Relaxed structures: Y2Zn5Si

One point defect at a time was put into Y2Zn5Si: Zn vacancy (5-fold site); O interstitial. The perfect cell has 32 atoms. Its lattice was held, and the atoms relaxed.

A neutral Zn vacancy (5-fold site) in Y2Zn5Si (P21/m), 32-atom cell, relaxed in r2SCAN:
31
Lattice="2.1193 -7.8307 0 -8.4775 -0.0001 0 0 0 -8.7003" pbc="T T T"
Zn -4.238 -5.495 -8.45
Zn 0.001 -5.508 -8.478
Zn -4.24 -2.953 -7.812
Zn 0.002 -2.955 -7.823
Zn -2.12 -1.56 -6.578
Si -4.24 -7.009 -6.483
Si -0.003 -6.979 -6.503
Y -6.364 -4.722 -6.502
Y -2.115 -4.712 -6.493
Zn -6.363 -1.628 -6.395
Zn -4.308 -2.895 -5.31
Zn 0.057 -2.915 -5.316
Zn -4.252 -5.463 -4.541
Zn 0.012 -5.482 -4.541
Y -8.442 -0.044 -4.359
Y -2.148 -7.819 -4.322
Zn -2.122 -2.326 -4.195
Zn -2.115 -4.909 -3.397
Zn -6.362 -5.038 -3.342
Y -4.294 -3.088 -2.272
Y 0.054 -3.086 -2.257
Zn -0.049 -6.283 -2.158
Si -2.12 -0.859 -2.207
Si -6.353 -0.829 -2.177
Zn -4.188 -6.263 -2.133
Zn -2.12 -4.863 -0.92
Zn -6.354 -4.832 -0.896
Zn -2.121 -2.341 -0.261
Zn -6.355 -2.289 -0.21
Y -6.357 -7.819 -0.034
Y -4.237 0.001 -0.007

A neutral Zn vacancy (5-fold site) in Y2Zn5Si (P21/m), 32-atom cell, relaxed in PBEsol:
31
Lattice="2.1004 -7.7603 0 -8.4032 -0.0004 0 0 0 -8.6348" pbc="T T T"
Zn 0.001 -5.451 -8.414
Zn -4.2 -5.45 -8.39
Zn -4.207 -2.925 -7.741
Zn 0.006 -2.921 -7.746
Si -0.005 -6.914 -6.46
Y -6.307 -4.691 -6.464
Zn -2.103 -1.548 -6.52
Si -4.201 -6.947 -6.442
Y -2.098 -4.665 -6.446
Zn -6.307 -1.616 -6.348
Zn -4.29 -2.883 -5.248
Zn 0.08 -2.901 -5.248
Zn -4.21 -5.423 -4.515
Zn 0.008 -5.441 -4.514
Y -2.124 -7.75 -4.294
Y -8.376 -0.037 -4.323
Zn -2.103 -2.311 -4.158
Zn -2.097 -4.857 -3.374
Zn -6.306 -4.948 -3.346
Y -4.249 -3.061 -2.24
Y 0.046 -3.059 -2.224
Si -2.1 -0.854 -2.186
Si -6.298 -0.838 -2.19
Zn -4.156 -6.21 -2.124
Zn -0.044 -6.221 -2.144
Zn -6.297 -4.793 -0.902
Zn -2.103 -4.819 -0.913
Zn -2.103 -2.319 -0.25
Zn -6.3 -2.264 -0.214
Y -2.099 -7.759 -0.008
Y -6.303 -7.747 -0.034

A neutral O interstitial in Y2Zn5Si (P21/m), 32-atom cell, relaxed in r2SCAN:
33
Lattice="2.1193 -7.8307 0 -8.4775 -0.0001 0 0 0 -8.7003" pbc="T T T"
Y -0.031 -0.035 -8.625
Zn -0.022 -5.563 -8.474
Zn -4.182 -5.498 -8.535
Zn -4.256 -2.993 -7.791
Zn 0.001 -2.999 -7.771
O -5.851 -7.129 -6.525
Si -4.097 -7.044 -6.525
Si -0.375 -7.021 -6.525
Y -6.376 -4.848 -6.525
Y -2.166 -4.688 -6.525
Zn -6.142 -1.677 -6.525
Zn -2.247 -1.585 -6.525
Zn -4.256 -2.993 -5.259
Zn 0.001 -2.999 -5.279
Zn -0.022 -5.563 -4.577
Zn -4.182 -5.498 -4.516
Y -0.031 -0.035 -4.425
Y -4.294 -0.045 -4.285
Zn -6.384 -2.371 -4.139
Zn -2.121 -2.362 -4.145
Zn -6.37 -4.957 -3.435
Zn -2.086 -4.897 -3.409
Zn -4.268 -6.323 -2.175
Zn -0.013 -6.307 -2.175
Y -4.257 -3.16 -2.175
Y 0.001 -3.148 -2.175
Si -6.402 -0.902 -2.175
Si -2.168 -0.895 -2.175
Zn -6.37 -4.957 -0.915
Zn -2.086 -4.897 -0.941
Zn -6.384 -2.371 -0.211
Zn -2.121 -2.362 -0.206
Y -4.294 -0.045 -0.065

A neutral O interstitial in Y2Zn5Si (P21/m), 32-atom cell, relaxed in PBEsol:
33
Lattice="2.1004 -7.7603 0 -8.4032 -0.0004 0 0 0 -8.6348" pbc="T T T"
Y -0.03 -0.034 -8.565
Zn -4.151 -5.454 -8.462
Zn -0.02 -5.513 -8.406
Zn -4.217 -2.97 -7.734
Zn 0.001 -2.975 -7.713
O -5.817 -7.07 -6.476
Si -4.045 -6.979 -6.476
Si -0.372 -6.959 -6.476
Y -6.319 -4.805 -6.476
Y -2.146 -4.649 -6.476
Zn -6.099 -1.663 -6.476
Zn -2.222 -1.578 -6.476
Zn -4.217 -2.97 -5.218
Zn 0.001 -2.975 -5.239
Zn -4.151 -5.454 -4.491
Zn -0.02 -5.513 -4.546
Y -0.03 -0.034 -4.387
Y -4.255 -0.046 -4.25
Zn -6.326 -2.352 -4.103
Zn -2.103 -2.341 -4.108
Zn -6.313 -4.905 -3.409
Zn -2.071 -4.85 -3.386
Zn -4.226 -6.258 -2.159
Zn -0.012 -6.243 -2.159
Y -4.219 -3.127 -2.159
Y 0 -3.117 -2.159
Si -6.348 -0.893 -2.159
Si -2.149 -0.885 -2.159
Zn -6.313 -4.905 -0.908
Zn -2.071 -4.85 -0.931
Zn -6.326 -2.352 -0.215
Zn -2.103 -2.341 -0.209
Y -4.255 -0.046 -0.067
